Relaxed structures: Y3Rh2AuIn3

One point defect at a time was put into Y3Rh2AuIn3: Rh vacancy; In-on-Rh antisite; Au-on-Rh antisite. The perfect cell has 27 atoms. Its lattice was held, and the atoms relaxed.

Y3Rh2AuIn3 (P31m), relaxed in r2SCAN:
{"group": "P31m", "cell": {"a": 7.649, "c": 3.857}, "sites": [["Au", "1a", 0, 0, 0.0007], ["In", "3c", 0, 0.7312, 0.5005], ["Rh", "2b", "1/3", "2/3", 0.4983], ["Y", "3c", 0, 0.4077, 0.0004]]}

Y3Rh2AuIn3 (P31m), relaxed in PBEsol:
{"group": "P31m", "cell": {"a": 7.583, "c": 3.817}, "sites": [["Au", "1a", 0, 0, 0.9994], ["In", "3c", 0, 0.2692, 0.4995], ["Rh", "2b", "1/3", "2/3", 0.5016], ["Y", "3c", 0, 0.5925, 0.9997]]}

A neutral Rh vacancy in Y3Rh2AuIn3 (P31m), 27-atom cell, relaxed in r2SCAN:
{"group": "R3", "cell": {"a": 13.249, "c": 11.572}, "sites": [["Au", "9b", 0.0004, 0.3335, 0.3332], ["In", "9b", 0.1782, 0.4215, 0.5007], ["In", "9b", 0.1787, 0.4243, 0.8327], ["In", "9b", 0.179, 0.4258, 0.1663], ["Rh", "3a", 0, 0, 0.1629], ["Rh", "3a", 0, 0, 0.8375], ["Rh", "9b", 0.0021, 0.6674, 0.1669], ["Y", "9b", 0.0612, 0.8596, 0.6716], ["Y", "9b", 0.0613, 0.8599, 0.3285], ["Y", "9b", 0.0625, 0.8634, 0]]}

A neutral Rh vacancy in Y3Rh2AuIn3 (P31m), 27-atom cell, relaxed in PBEsol:
{"group": "R3", "cell": {"a": 13.134, "c": 11.45}, "sites": [["Au", "9b", 0.0009, 0.3333, 0.3332], ["In", "9b", 0.1786, 0.4217, 0.5012], ["In", "9b", 0.1791, 0.4241, 0.8325], ["In", "9b", 0.1803, 0.4274, 0.1661], ["Rh", "3a", 0, 0, 0.1621], ["Rh", "3a", 0, 0, 0.8383], ["Rh", "9b", 0.0022, 0.6675, 0.1669], ["Y", "9b", 0.0613, 0.86, 0.6718], ["Y", "9b", 0.0616, 0.8599, 0.3282], ["Y", "9b", 0.0629, 0.8635, 0.0001]]}

A neutral In-on-Rh antisite in Y3Rh2AuIn3 (P31m), 27-atom cell, relaxed in r2SCAN:
{"group": "R3", "cell": {"a": 13.249, "c": 11.572}, "sites": [["Au", "9b", 0.001, 0.3319, 0.6665], ["In", "3a", 0, 0, 0.4997], ["In", "9b", 0.1761, 0.417, 0.1631], ["In", "9b", 0.1782, 0.4226, 0.5006], ["In", "9b", 0.1792, 0.4238, 0.8357], ["Rh", "3a", 0, 0, 0.1703], ["Rh", "3a", 0, 0, 0.8307], ["Rh", "9b", 0.0002, 0.666, 0.1668], ["Y", "9b", 0.0611, 0.8683, 0.0001], ["Y", "9b", 0.0629, 0.8551, 0.3258], ["Y", "9b", 0.0629, 0.8551, 0.6745]]}

A neutral In-on-Rh antisite in Y3Rh2AuIn3 (P31m), 27-atom cell, relaxed in PBEsol:
{"group": "R3", "cell": {"a": 13.134, "c": 11.45}, "sites": [["Au", "9b", 0.0011, 0.3357, 0.3331], ["In", "3a", 0, 0, 0.5003], ["In", "9b", 0.1763, 0.4171, 0.1632], ["In", "9b", 0.1788, 0.4233, 0.5002], ["In", "9b", 0.1794, 0.4241, 0.8359], ["Rh", "3a", 0, 0, 0.1708], ["Rh", "3a", 0, 0, 0.8298], ["Rh", "9b", 0.0001, 0.6661, 0.1669], ["Y", "9b", 0.0612, 0.8682, 0.0001], ["Y", "9b", 0.063, 0.8552, 0.3264], ["Y", "9b", 0.0632, 0.8549, 0.674]]}

A neutral Au-on-Rh antisite in Y3Rh2AuIn3 (P31m), 27-atom cell, relaxed in r2SCAN:
{"group": "R3", "cell": {"a": 13.249, "c": 11.572}, "sites": [["Au", "3a", 0, 0, 0.5], ["Au", "9b", 0.0005, 0.3325, 0.6665], ["In", "9b", 0.1772, 0.419, 0.1652], ["In", "9b", 0.179, 0.4237, 0.8345], ["In", "9b", 0.1791, 0.4234, 0.5002], ["Rh", "3a", 0, 0, 0.1677], ["Rh", "3a", 0, 0, 0.8325], ["Rh", "9b", 0.0004, 0.6669, 0.5002], ["Y", "9b", 0.0615, 0.8657, 0.0001], ["Y", "9b", 0.0618, 0.8588, 0.3303], ["Y", "9b", 0.062, 0.8588, 0.6696]]}

A neutral Au-on-Rh antisite in Y3Rh2AuIn3 (P31m), 27-atom cell, relaxed in PBEsol:
{"group": "R3", "cell": {"a": 13.134, "c": 11.45}, "sites": [["Au", "3a", 0, 0, 0.4999], ["Au", "9b", 0.0006, 0.3327, 0.6665], ["In", "9b", 0.1776, 0.4194, 0.1651], ["In", "9b", 0.1793, 0.4237, 0.8346], ["In", "9b", 0.1794, 0.4237, 0.5], ["Rh", "3a", 0, 0, 0.1682], ["Rh", "3a", 0, 0, 0.8321], ["Rh", "9b", 0.0004, 0.6669, 0.5002], ["Y", "9b", 0.0615, 0.8658, 0.0002], ["Y", "9b", 0.0621, 0.8589, 0.3305], ["Y", "9b", 0.0622, 0.8589, 0.6694]]}
